Orthorhombic RbAgBr2 from first principles

RbAgBr2 was derived from CsAgBr2 (Cmcm) by replacing Cs by Rb.

How was it computed?
r2SCAN: meta-GGA DFT (VASP), gave the structure
HSE06@PBE: hybrid DFT (GPAW), at the r2SCAN geometry
PBEsol: plane-wave DFT (VASP), relaxed for itself

Computing times, on virtual CPUs of a shared AMD EPYC server
Method | k-points | One run
r2SCAN (VASP) | 6×5×3 | not given
r2SCAN (GPAW) | 6×5×3 | 16 min on 8 CPUs
PBEsol (VASP) | 6×5×3 | not given
HSE06@PBE (GPAW) | 4×3×2 | 4.2 min on 4 CPUs
One run is the wall time to compute the 8-atom cell from scratch, at fixed geometry with those k-points, plus any analysis of its bands, orbitals and charges, which differs between methods.

The formation energy's elemental references include the Br2 molecule.

Where are the atoms?
The crystal is orthorhombic (Cmcm). Its primitive cell in extended XYZ format, in Å:
8
Lattice="-4.3482 0 0 0 0 -5.835 -2.1741 -10.0261 0" pbc="T T T"
Br -4.348 -1.345 -4.376
Br -2.174 -8.681 -1.459
Br -4.348 -4.292 -1.459
Br -2.174 -5.734 -4.376
Ag -2.174 -6.015 -1.459
Ag -4.348 -4.011 -4.376
Rb -4.348 -8.442 -4.376
Rb -2.174 -1.585 -1.459

Rb has 8 Br at 3.47 to 3.65 Å; Ag has 5 Br at 2.67 to 2.93 Å.

What is known of its stability?
At 0 K, PBEsol finds no imaginary vibration at the zone centre.

What does the calculation predict?
Property | Method and value
Band gap (eV) | r2SCAN gives 2.35, HSE06@PBE gives 3.08, PBEsol gives 1.71
Formation energy (eV/atom) | r2SCAN gives −1.314, PBEsol gives −1.130
Volume per atom (Å³) | r2SCAN gives 31.80, PBEsol gives 30.53
Harmonic-mean electron mass (m_e) | r2SCAN gives 0.334, PBEsol gives 0.291
Harmonic-mean hole mass (m_e) | r2SCAN gives 1.07, PBEsol gives 0.95

In r2SCAN the gap is indirect; the valence edge is mainly Ag d and Br p; the conduction edge is mainly Ag s and Br s. Local-orbital LDA in the program SIESTA disagrees on the volume per atom, giving 27.89 Å³.